Orthorhombic ZnSnS2 from first principles

ZnSnS2 was derived from PbSnS2 (Pmm2; itself made from PbS by substitution) by replacing Pb by Zn.

How was it computed?
Structure relaxed by PBEsol in the program VASP.

Computing times, on virtual CPUs of a shared server
Method | k-points | One run
PBEsol (VASP) | 10×7×9 | 97 s on 1 CPU
LAK (VASP) | 10×7×9 | 4.7 min on 2 CPUs
One run is the wall time to compute the 4-atom cell from scratch, at fixed geometry with those k-points, plus any analysis of its bands, orbitals and charges, which differs between methods.

A machine-learned potential finds that this structure, once disturbed, distorts and gains at least 114 meV per atom. The density of states is a broadened average over interpolated bands, and can be 20% or more from the value at the Fermi level itself. The formation energy's elemental references include the S8 molecule. The Fermi velocity is from interpolated bands, which at times puts it 10 to 20% too low.

Where are the atoms?
The crystal is orthorhombic (Pmm2). Its primitive cell in extended XYZ format, in Å:
4
Lattice="3.8737 0 0 0 5.3812 0 0 0 3.9509" pbc="T T T"
S 1.937 0 3.067
S 0 2.691 1.216
Sn 0 0 1.019
Zn 1.937 2.691 2.601

What is known of its stability?
At 0 K, PBEsol finds it unstable, with imaginary vibration at the zone centre (down to 99i cm⁻¹).

What does the calculation predict?
Property | PBEsol
Formation energy (eV/atom) | −0.406
Volume per atom (Å³) | 20.59
Density of states at E_F (states/eV per atom) | 0.21
Highest phonon at Γ (cm⁻¹) | 228
Mean Fermi velocity (10⁵ m/s) | 6.9

It has no band gap in PBEsol. Local-orbital PW91 in the program SIESTA disagrees on the formation energy, giving −0.530 eV/atom. The machine-learned potential MACE-MPA-0 has no result, as it relaxes the crystal to another structure.